Relaxed structures: Pt2TlS3

Biaxial strain was applied to Pt2TlS3 in the (0001) plane. Positive strain is tensile. Indices refer to the conventional cell of the ordered crystal (P-3m1). The atoms and the rest of the lattice relaxed, so that the only stress is the imposed one.

Pt2TlS3 (P-3m1), relaxed in PBE (VASP):
{"group": "P-3m1", "cell": {"a": 7.202, "c": 6.243}, "sites": [["Pt", "1a", 0, 0, 0], ["Pt", "3e", 0, 0.5, 0], ["S", "6i", 0.1701, 0.3403, 0.815], ["Tl", "2d", "1/3", "2/3", 0.3701]]}

Pt2TlS3 (P-3m1), -1.5% biaxial strain in the (0001) plane, relaxed in PBE (VASP):
{"group": "P-3m1", "cell": {"a": 7.094, "c": 6.391}, "sites": [["Pt", "1a", 0, 0, 0], ["Pt", "3e", 0, 0.5, 0], ["S", "6i", 0.1696, 0.3392, 0.8136], ["Tl", "2d", "1/3", "2/3", 0.3672]]}

Pt2TlS3 (P-3m1), -0.75% biaxial strain in the (0001) plane, relaxed in PBE (VASP):
{"group": "P-3m1", "cell": {"a": 7.148, "c": 6.315}, "sites": [["Pt", "1a", 0, 0, 0], ["Pt", "3e", 0, 0.5, 0], ["S", "6i", 0.1699, 0.3397, 0.8142], ["Tl", "2d", "1/3", "2/3", 0.3687]]}

Pt2TlS3 (P-3m1), +0.75% biaxial strain in the (0001) plane, relaxed in PBE (VASP):
{"group": "P-3m1", "cell": {"a": 7.256, "c": 6.174}, "sites": [["Pt", "1a", 0, 0, 0], ["Pt", "3e", 0, 0.5, 0], ["S", "6i", 0.1704, 0.3409, 0.8158], ["Tl", "2d", "1/3", "2/3", 0.3716]]}

Pt2TlS3 (P-3m1), +1.5% biaxial strain in the (0001) plane, relaxed in PBE (VASP):
{"group": "P-3m1", "cell": {"a": 7.31, "c": 6.105}, "sites": [["Pt", "1a", 0, 0, 0], ["Pt", "3e", 0, 0.5, 0], ["S", "6i", 0.1707, 0.3415, 0.8168], ["Tl", "2d", "1/3", "2/3", 0.3734]]}

Pt2TlS3 (P-3m1), +1.5% biaxial strain in the (0001) plane, other dimensions held, relaxed in PBE (VASP):
{"group": "P-3m1", "cell": {"a": 7.31, "c": 6.243}, "sites": [["Pt", "1a", 0, 0, 0], ["Pt", "3e", 0, 0.5, 0], ["S", "6i", 0.1708, 0.3415, 0.8206], ["Tl", "2d", "1/3", "2/3", 0.3677]]}
